Magnetic moments of Pr2Ni2In (P4/mbm)

The starting structure is Materials Project mp-1080181.

VASP relaxed the atoms and the lattice in PBE, with PBE PAW potentials (Ni_pv, In_d, Pr_3), a 520 eV cutoff, Gaussian smearing of 0.1 eV and 4×4×7 k-points along the computed cell's own vectors. The spins are collinear and spin–orbit coupling is left out, so no moment has an orbital part. An atom's moment is the part within a sphere round it, so the atoms' moments needn't add up to the cell's.

Computing times, on virtual CPUs of a shared Intel Xeon server
Method | k-points | Work | Runs | Total CPU time
PBE (VASP) | 4×4×7 | 1 cell of 10 atoms, relaxed | 11 | 12 h
A total includes any relaxation, mostly from another method's geometry, and further runs for band edges, spin states, other properties or references, whose cells and meshes can differ.

The 4f electrons of Pr are frozen in the core, as in Pr³⁺, so no computed moment includes theirs. By Hund's rules the free ion has 3.2 μB, from spin and orbit together, and a crystal's field can lower that. The PBE formation energy is against the pure elements, each relaxed by the same method, and has no fitted corrections. In a test on known compounds, such values lay typically 0.05 eV per atom from measured enthalpies, and over 0.18 in one case of ten. It doesn't show whether the crystal is stable against other compounds.

Net spin moment of the 10-atom cell, without the 4f electrons of Pr: PBE gives 0.00 μB
Formation energy: PBE gives −0.417 eV/atom
Volume: PBE gives 22.14 Å³ per atom

In PBE the state given has no atom with a moment of 0.1 μB or more, and no gap or one of under 0.1 eV. Its spins started with sizes of 1.5 μB on Ni. The crystal was first relaxed from a start with parallel spins, and two other patterns of signs were then tried at that geometry. Both ended with much the same moments as the first. An order that wasn't tried may lie lower. The relaxation kept the symmetry of the atoms and their starting spins. Any distortions of under 0.02 Å were then averaged out.

The crystal is tetragonal (P4/mbm). Its 10-atom cell in extended XYZ format, in Å:
10
Lattice="7.5786 0 0 0 7.5786 0 0 0 3.854" pbc="T T T"
Ni 0.885 4.675 0
Ni 6.693 2.904 0
Ni 4.675 6.693 0
Ni 2.904 0.885 0
In 3.789 3.789 0
In 0 0 0
Pr 5.132 1.343 1.927
Pr 2.446 6.236 1.927
Pr 1.343 2.446 1.927
Pr 6.236 5.132 1.927

Spin moments in μB, without the 4f electrons of Pr, in the same order of atoms:
PBE: 0.00 0.00 0.00 0.00 0.00 0.00 0.00 0.00 0.00 0.00